Computed properties of Ag2HgGeS2Te2 (Fmm2)

The starting structure is a calculated one from the Open Quantum Materials Database.

Structure relaxed by PBEsol in a DFT program. Relaxed separately: the machine-learned potential SevenNet-0 and r2SCAN.

Computing times, on virtual CPUs of a shared AMD EPYC server
Method | k-points | One run
PBEsol | 7×7×7 | 2.2 min on 1 CPU
r2SCAN | 7×7×7 | 1.7 min on 1 CPU
HSE06 | 7×7×7 | 2 min on 12 CPUs
SevenNet-0 | n/a | under 1 s on 1 CPU
One run is the wall time to compute the 8-atom cell from scratch, at fixed geometry with those k-points, plus any analysis of its bands, orbitals and charges, which differs between methods.

The formation energy's elemental references include the S8 molecule. The density of states is a broadened average over interpolated bands, and can be 20% or more from the value at the Fermi level itself.

data_Ag2HgGeS2Te2
_symmetry_space_group_name_H-M 'Fmm2'
_symmetry_Int_Tables_number 42
_cell_length_a 8.309
_cell_length_b 8.671
_cell_length_c 11.842
_cell_angle_alpha 90
_cell_angle_beta 90
_cell_angle_gamma 90
loop_
_atom_site_label
_atom_site_fract_x
_atom_site_fract_y
_atom_site_fract_z
S1 0.2753 0 0.1023
Ge1 0 0 0.7122
Ag1 0.25 0.25 0.0027
Te1 0 0.269 0.351
Hg1 0 0 0.2262

Formation energy (eV/atom): PBEsol gives −0.118, SevenNet-0 gives −0.166, r2SCAN gives −0.186
Volume per atom (Å³): PBEsol gives 26.66, SevenNet-0 gives 28.36, r2SCAN gives 27.68
Density of states at E_F (states/eV per atom): PBEsol gives 0.10, r2SCAN gives 0.04
Highest phonon at Γ (cm⁻¹): PBEsol gives 318, SevenNet-0 gives 309, r2SCAN gives 340

It has no band gap in PBEsol.

At 0 K, PBEsol finds a vibration that is very soft or unstable.